Relaxed structures: Ta2Se

Films of Ta2Se with (100) faces were cut to different thicknesses. Each has the bulk's composition, and bare surfaces. The in-plane lattice was held at the bulk's, and all atoms relaxed.

Ta2Se (P4/nmm), relaxed in PBEsol (VASP):
{"group": "P4/nmm", "origin": 2, "cell": {"a": 3.359, "c": 9.852}, "sites": [["Se", "2c", 0.25, 0.25, 0.6362], ["Ta", "2c", 0.25, 0.25, 0.2413], ["Ta", "2c", 0.25, 0.25, 0.9238]]}

The (100) surface of Ta2Se (P4/nmm), 5.0 Å film, relaxed in PBEsol (VASP):
9
Lattice="3.3591 0 0 0 9.8524 0 0 0 16.3656" pbc="T T F"
Se 1.68 3.405 6.264
Ta 1.68 0.926 6.797
Ta 1.68 7.478 6.919
Ta 0 2.8 8.183
Se 0 5.795 8.183
Ta 0 9.193 8.183
Ta 1.68 7.478 9.446
Ta 1.68 0.926 9.569
Se 1.68 3.405 10.101

The (100) surface of Ta2Se (P4/nmm), 6.7 Å film, relaxed in PBEsol (VASP):
12
Lattice="3.3591 0 0 0 9.8524 0 0 0 18.0483" pbc="T T F"
Se 1.68 3.352 6.352
Ta 1.68 0.745 6.7
Ta 1.68 7.777 6.671
Ta 0 2.517 8.125
Se 0 6.269 8.077
Ta 0 9.058 8.253
Ta 1.68 0.794 9.795
Ta 1.68 7.335 9.923
Se 1.68 3.584 9.972
Ta 0 9.107 11.348
Ta 0 2.075 11.377
Se 0 6.5 11.696

The (100) surface of Ta2Se (P4/nmm), 8.4 Å film, relaxed in PBEsol (VASP):
15
Lattice="3.3591 0 0 0 9.8524 0 0 0 19.7311" pbc="T T F"
Se 1.68 3.302 6.332
Ta 1.68 7.758 6.698
Ta 1.68 0.695 6.797
Ta 0 2.53 8.142
Se 0 6.221 8.053
Ta 0 9.065 8.317
Ta 1.68 0.846 9.866
Se 1.68 3.693 9.866
Ta 1.68 7.285 9.866
Ta 0 9.065 11.414
Ta 0 2.53 11.589
Se 0 6.221 11.678
Ta 1.68 0.695 12.934
Ta 1.68 7.758 13.033
Se 1.68 3.302 13.399
